Relaxed structures: V6SnSb

Biaxial strain was applied to V6SnSb in the (110) plane. Positive strain is tensile. Indices refer to the conventional cell of the ordered crystal (Pm-3). The atoms and the rest of the lattice relaxed, so that the only stress is the imposed one.

V6SnSb (Pm-3), -2% biaxial strain in the (110) plane, relaxed in PBE (VASP):
{"group": "P2/m", "cell": {"a": 4.951, "b": 4.849, "c": 4.954, "beta": 92.37}, "sites": [["Sb", "1a", 0, 0, 0], ["Sn", "1h", 0.5, 0.5, 0.5], ["V", "2j", 0.5, 0.2461, 0], ["V", "2m", 0.2432, 0, 0.5082], ["V", "2n", 0.0079, 0.5, 0.7512]]}

V6SnSb (Pm-3), -1% biaxial strain in the (110) plane, relaxed in PBE (VASP):
{"group": "P2/m", "cell": {"a": 4.949, "b": 4.898, "c": 4.95, "beta": 91.17}, "sites": [["Sb", "1a", 0, 0, 0], ["Sn", "1h", 0.5, 0.5, 0.5], ["V", "2j", 0.5, 0.2454, 0], ["V", "2m", 0.244, 0, 0.5045], ["V", "2n", 0.0036, 0.5, 0.7531]]}

V6SnSb (Pm-3), +1% biaxial strain in the (110) plane, relaxed in PBE (VASP):
{"group": "P2/m", "cell": {"a": 4.946, "b": 4.997, "c": 4.947, "beta": 91.18}, "sites": [["Sb", "1a", 0, 0, 0], ["Sn", "1h", 0.5, 0.5, 0.5], ["V", "2k", 0, 0.245, 0.5], ["V", "2m", 0.4948, 0, 0.7528], ["V", "2n", 0.2434, 0.5, 0.9965]]}

V6SnSb (Pm-3), +2% biaxial strain in the (110) plane, relaxed in PBE (VASP):
{"group": "P2/m", "cell": {"a": 4.947, "b": 5.047, "c": 4.948, "beta": 92.33}, "sites": [["Sb", "1a", 0, 0, 0], ["Sn", "1h", 0.5, 0.5, 0.5], ["V", "2k", 0, 0.2452, 0.5], ["V", "2m", 0.4901, 0, 0.7503], ["V", "2n", 0.2414, 0.5, 0.993]]}

V6SnSb (Pm-3), +2% biaxial strain in the (110) plane, other dimensions held, relaxed in PBE (VASP):
{"group": "P2/m", "cell": {"a": 4.998, "b": 5.047, "c": 4.998, "beta": 91.13}, "sites": [["Sb", "1a", 0, 0, 0], ["Sn", "1h", 0.5, 0.5, 0.5], ["V", "2j", 0.5, 0.2446, 0], ["V", "2m", 0.2465, 0, 0.5053], ["V", "2n", 0.0035, 0.5, 0.7571]]}
